Relaxed structures: PdPtGe

In PdPtGe, one Ge atom in 9 (site 1 of 3) was replaced by Si, In or Bi. All runs used one cell of 27 atoms, in which the atoms and the lattice relaxed.

Si substituting for Ge (site 1 of 3) in PdPtGe (P1), 1 in 9, relaxed in r2SCAN:
27
Lattice="-3.2954 -3.6346 -5.6501 3.3534 3.6353 -5.684 6.6482 -3.6343 -0.0332" pbc="T T T"
Pd 0.906 -0.031 -9.846
Ge 3.357 -3.57 -9.496
Ge 3.347 -0.069 -9.504
Pd 5.502 -1.826 -9.1
Pd 2.087 1.82 -7.989
Pd 2.035 -1.814 -7.907
Ge 6.661 -0.001 -7.577
Ge 0.014 -3.623 -7.546
Ge 0.035 -0.022 -7.546
Pt 4.275 -3.612 -7.217
Pt 4.243 -0.032 -7.228
Ge 3.371 -5.455 -5.729
Pt 1.586 -3.654 -5.685
Ge 3.342 -1.815 -5.678
Pt 8.231 0.017 -5.733
Ge 3.322 1.818 -5.749
Pt 5.931 1.819 -5.69
Pt 1.551 0.006 -5.637
Pt 5.968 -1.835 -5.468
Pt -0.681 -1.79 -5.437
Pd 4.213 -3.632 -4.158
Pd 4.199 0.033 -4.171
Si 6.627 -3.62 -3.861
Pd 2.095 -1.817 -3.421
Pd 2.069 1.825 -3.44
Pd 5.434 -1.822 -2.36
Pt 0.875 0.003 -1.623

Si substituting for Ge (site 1 of 3) in PdPtGe (P1), 1 in 9, relaxed in PBEsol:
27
Lattice="-3.2872 -3.5685 -5.6645 3.3418 3.5696 -5.6968 6.6286 -3.5687 -0.0313" pbc="T T T"
Pd 0.911 -0.044 -9.859
Ge 3.346 -3.487 -9.502
Ge 3.339 -0.074 -9.51
Pd 5.467 -1.796 -9.139
Pd 2.088 1.777 -7.997
Pd 2.036 -1.784 -7.903
Ge 0.021 -3.541 -7.568
Ge 0.043 -0.023 -7.573
Ge 6.656 -0.012 -7.605
Pt 4.271 -3.537 -7.225
Pt 4.242 -0.042 -7.238
Ge 3.307 1.784 -5.757
Ge 3.363 -5.356 -5.731
Pt 1.574 -3.592 -5.688
Ge 3.333 -1.781 -5.664
Pt 8.198 0.024 -5.743
Pt 5.911 1.787 -5.734
Pt 1.536 0.001 -5.649
Pt -0.688 -1.773 -5.507
Pt 5.948 -1.79 -5.502
Pd 4.221 -3.572 -4.16
Pd 4.188 0.049 -4.169
Si 6.615 -3.563 -3.856
Pd 2.005 1.799 -3.476
Pd 2.059 -1.787 -3.439
Pd 5.41 -1.776 -2.348
Pt 0.878 0.006 -1.619

In substituting for Ge (site 1 of 3) in PdPtGe (P1), 1 in 9, relaxed in r2SCAN:
27
Lattice="-3.2875 -3.623 -5.7794 3.3566 3.6324 -5.8254 6.6389 -3.6227 -0.0373" pbc="T T T"
Pt 2.719 -1.784 -11.219
Pd 0.914 0.117 -10.005
Pd 5.309 -1.798 -9.365
Pd 2.066 -1.829 -8.204
Pd 2.053 1.882 -8.083
Ge 6.655 -3.588 -7.76
Ge 6.699 -0.046 -7.798
Pt 4.203 -3.681 -7.443
Pt 4.278 0.083 -7.425
Pt 5.918 -1.817 -5.969
Ge 3.346 -1.822 -5.948
Pt 1.673 0.008 -5.939
Ge 3.285 -5.444 -5.847
Pt 1.554 -3.586 -5.834
Pt -0.692 -1.774 -5.839
Pt 8.215 -0.041 -5.827
Ge 3.419 1.811 -5.752
Pd 4.098 -3.641 -4.323
Pd 4.227 -0.099 -4.314
In 6.687 -3.557 -3.905
Ge 0.016 -3.409 -3.893
Ge 6.641 -0.139 -3.949
Pd 2.147 -1.797 -3.487
Pd 2.239 1.791 -3.456
Pd 5.2 -1.857 -2.249
Ge 3.349 -0.011 -1.981
Pt 0.987 -0.056 -1.402

In substituting for Ge (site 1 of 3) in PdPtGe (P1), 1 in 9, relaxed in PBEsol:
27
Lattice="-3.3063 -3.5491 -5.7738 3.3517 3.5565 -5.8049 6.6596 -3.5543 -0.0241" pbc="T T T"
Pd 0.906 0.107 -9.991
Pd 5.283 -1.76 -9.339
Pd 2.12 -1.78 -8.205
Pd 2.018 1.836 -8.041
Ge 6.677 -3.525 -7.747
Pt 4.22 -3.616 -7.415
Pt 4.279 0.098 -7.391
Pt 5.927 -1.788 -5.957
Ge 3.362 -1.787 -5.92
Pt 1.653 -0.011 -5.916
Ge 3.284 -5.333 -5.809
Pt 1.544 -3.502 -5.812
Pt -0.708 -1.738 -5.844
Pt 8.22 -0.055 -5.78
Ge 3.399 1.766 -5.711
Pt 6 1.78 -5.517
Pd 4.104 -3.565 -4.284
Pd 4.246 -0.104 -4.271
In 6.684 -3.492 -3.879
Ge 0 -3.358 -3.876
Ge 6.65 -0.141 -3.91
Pd 2.115 -1.754 -3.513
Pd 2.229 1.742 -3.442
Pd 5.244 -1.818 -2.215
Ge 3.351 -0.035 -1.957
Ge 3.346 -3.561 -1.947
Pt 0.976 -0.061 -1.406

Bi substituting for Ge (site 1 of 3) in PdPtGe (P1), 1 in 9, relaxed in r2SCAN:
27
Lattice="-3.34 -3.6198 -5.7924 3.3702 3.6329 -5.8181 6.7162 -3.6318 -0.0135" pbc="T T T"
Pd 0.918 0.087 -10.03
Pd 5.431 -1.828 -9.305
Pd 2.095 -1.839 -8.197
Pd 1.973 1.847 -8.054
Ge 0.041 -3.621 -7.721
Ge 6.711 -3.59 -7.744
Ge 6.724 0.03 -7.728
Pt 4.229 -3.706 -7.426
Pt 4.269 0.085 -7.448
Pt 5.96 -1.777 -6.013
Pt 1.693 -0.038 -5.951
Pt -0.725 -1.814 -5.889
Ge 3.395 -1.834 -5.934
Ge 3.3 -5.455 -5.817
Pt 1.565 -3.581 -5.785
Pt 8.293 -0.057 -5.764
Ge 3.401 1.794 -5.755
Pt 6.009 1.808 -5.604
Pd 4.112 -3.648 -4.294
Pd 4.287 -0.094 -4.293
Bi 6.722 -3.559 -3.903
Ge -0.013 -3.525 -3.907
Ge 6.706 0.024 -3.915
Pd 2.197 -1.795 -3.468
Pd 2.302 1.803 -3.427
Pd 5.221 -1.812 -2.187
Pt 0.969 -0.063 -1.399

Bi substituting for Ge (site 1 of 3) in PdPtGe (P1), 1 in 9, relaxed in PBEsol:
27
Lattice="-3.3436 -3.5444 -5.8033 3.3684 3.5526 -5.8231 6.7176 -3.5535 -0.0118" pbc="T T T"
Pd 0.926 0.086 -10.044
Pd 5.401 -1.784 -9.332
Pd 2.097 -1.796 -8.193
Pd 1.972 1.805 -8.049
Ge 6.723 -3.523 -7.771
Ge 0.042 -3.555 -7.738
Pt 4.241 -3.63 -7.438
Pt 4.27 0.092 -7.45
Pt 5.956 -1.748 -6.023
Pt -0.732 -1.772 -5.906
Ge 3.398 -1.794 -5.932
Pt 1.673 -0.037 -5.946
Ge 3.295 -5.338 -5.815
Pt 1.551 -3.499 -5.789
Pt 8.279 -0.066 -5.764
Ge 3.403 1.753 -5.741
Pt 6.009 1.758 -5.656
Pd 4.119 -3.567 -4.287
Pd 4.3 -0.1 -4.279
Ge -0.014 -3.457 -3.899
Bi 6.715 -3.485 -3.898
Ge 6.707 0.009 -3.905
Pd 2.171 -1.755 -3.502
Pd 2.281 1.759 -3.45
Pd 5.256 -1.774 -2.178
Ge 3.356 -3.513 -1.919
Pt 0.969 -0.062 -1.412
